Relaxed structures: Fe2Pt3Ni3

In Fe2Pt3Ni3, every Ni atom was replaced by Mn, Co or Pd. Each began in the structure of Fe2Pt3Ni3, and the atoms and the lattice relaxed within its symmetry.

Fe2Pt3Pd3 (P-4m2), held on the lattice of Fe2Pt3Ni3, spin-polarized, relaxed in PBE (VASP):
{"group": "P-4m2", "cell": {"a": 3.728, "c": 7.562}, "sites": [["Fe", "1a", 0, 0, 0], ["Fe", "1d", 0, 0, 0.5], ["Pd", "1b", 0.5, 0.5, 0], ["Pd", "2g", 0, 0.5, 0.2486], ["Pt", "1c", 0.5, 0.5, 0.5], ["Pt", "2g", 0, 0.5, 0.7513]]}
